Relaxed structures: Pt3NiSi4

The amount of Sb in Pt3NiSi4 was varied, by putting it in place of one Si atom (next to 2 Ni, 4 Pt and 2 Si) in cells of 32, 16 and 8 atoms. In each cell the atoms and the lattice relaxed.

Pt3NiSi4 (Pm), relaxed in PBEsol (VASP):
{"group": "Pm", "cell": {"a": 5.461, "b": 3.527, "c": 5.877, "beta": 90.23}, "sites": [["Ni", "1a", 0.5025, 0, 0.3044], ["Pt", "1a", 0.0038, 0, 0.1967], ["Pt", "1b", 0.0009, 0.5, 0.8085], ["Pt", "1b", 0.4982, 0.5, 0.6814], ["Si", "1a", 0.1859, 0, 0.5759], ["Si", "1a", 0.6665, 0, 0.93], ["Si", "1b", 0.3319, 0.5, 0.0951], ["Si", "1b", 0.8103, 0.5, 0.408]]}

Pt3NiSi4 (Pm), relaxed in rSCAN (VASP):
{"group": "Pm", "cell": {"a": 5.496, "b": 3.525, "c": 5.914, "beta": 90.24}, "sites": [["Ni", "1a", 0.4992, 0, 0.3019], ["Pt", "1a", 0.0002, 0, 0.1995], ["Pt", "1b", 0.0042, 0.5, 0.807], ["Pt", "1b", 0.5013, 0.5, 0.6819], ["Si", "1a", 0.1872, 0, 0.5746], ["Si", "1a", 0.666, 0, 0.9321], ["Si", "1b", 0.3313, 0.5, 0.0925], ["Si", "1b", 0.8107, 0.5, 0.4106]]}

Sb substituting for Si (next to 2 Ni, 4 Pt and 2 Si) in Pt3NiSi4 (Pm), 6.25% Sb, relaxed in PBEsol (VASP):
32
Lattice="-5.482 0 5.8849 5.479 0 5.8826 -5.4805 7.1784 0.0012" pbc="T T T"
Pt -2.734 1.795 1.926
Pt -2.758 5.361 1.858
Si -4.453 3.582 2.489
Si -4.458 7.154 2.487
Si -1.045 1.795 3.521
Si -6.51 5.356 3.459
Si -1.029 5.412 3.458
Ni -2.664 7.03 4.038
Ni -2.757 0.016 4.108
Ni -2.757 3.573 4.108
Pt -5.449 3.58 4.728
Pt -0.068 3.652 4.71
Pt -5.548 7.116 4.711
Sb 1.846 1.795 5.235
Si -3.679 1.795 5.335
Si -3.676 5.376 5.318
Si -1.867 3.593 6.321
Si -1.753 7.142 6.349
Si -7.347 7.175 6.323
Si -7.234 3.626 6.35
Pt -5.473 1.795 7.033
Pt -5.478 5.395 7.009
Pt 0.002 5.373 7.008
Pt -0.056 1.795 7.074
Pt -2.76 5.407 7.742
Pt -2.762 1.795 7.77
Si 1.026 0.008 8.371
Si -4.46 3.613 8.37
Si -1.003 1.795 9.359
Ni -2.665 3.737 9.922
Pt 0.03 0.009 10.611
Si -3.677 5.392 11.202

Sb substituting for Si (next to 2 Ni, 4 Pt and 2 Si) in Pt3NiSi4 (Pm), 12.5% Sb, relaxed in PBEsol (VASP):
16
Lattice="-5.5509 3.5936 0.0043 5.5509 3.5936 -0.0043 0.0048 3.5936 -5.9311" pbc="T T T"
Si 3.739 7.138 -5.461
Si -1.812 7.236 -5.457
Pt 0.024 5.39 -4.755
Pt -0.056 8.984 -4.741
Pt -2.739 5.39 -4.04
Pt 2.736 5.39 -4.023
Si 1.057 3.559 -3.415
Si 1.057 7.222 -3.415
Si 4.49 5.39 -2.468
Si -1.006 5.39 -2.427
Ni 2.827 3.408 -1.848
Ni -2.724 3.78 -1.844
Pt -0.059 3.522 -1.183
Pt -0.059 7.259 -1.183
Sb 1.863 5.39 -0.667
Si 1.803 1.797 -0.528

Sb substituting for Si (next to 2 Ni, 4 Pt and 2 Si) in Pt3NiSi4 (Pm), 25% Sb, relaxed in PBEsol (VASP):
8
Lattice="0 -3.6227 0 -5.6991 0 0.0095 0.0101 0 -5.978" pbc="T T T"
Si -1.802 0 -5.403
Pt -0.021 -1.811 -4.703
Pt -2.828 -1.811 -4.065
Si -4.612 0 -3.4
Si -1.081 -1.811 -2.466
Ni -2.717 0 -2.013
Pt -0.166 0 -1.187
Sb -3.828 -1.811 -0.647

Sb substituting for Si (next to 2 Ni, 4 Pt and 2 Si) in Pt3NiSi4 (Pm), 25% Sb, relaxed in rSCAN (VASP):
8
Lattice="0 -3.6306 0 -5.7308 0 0.0055 0.0058 0 -6.0311" pbc="T T T"
Si -1.813 0 -5.466
Pt -5.724 -1.815 -4.708
Pt -2.811 -1.815 -4.121
Si -4.636 0 -3.422
Si -1.096 -1.815 -2.496
Ni -2.766 0 -2.029
Pt -0.192 0 -1.218
Sb -3.862 -1.815 -0.643
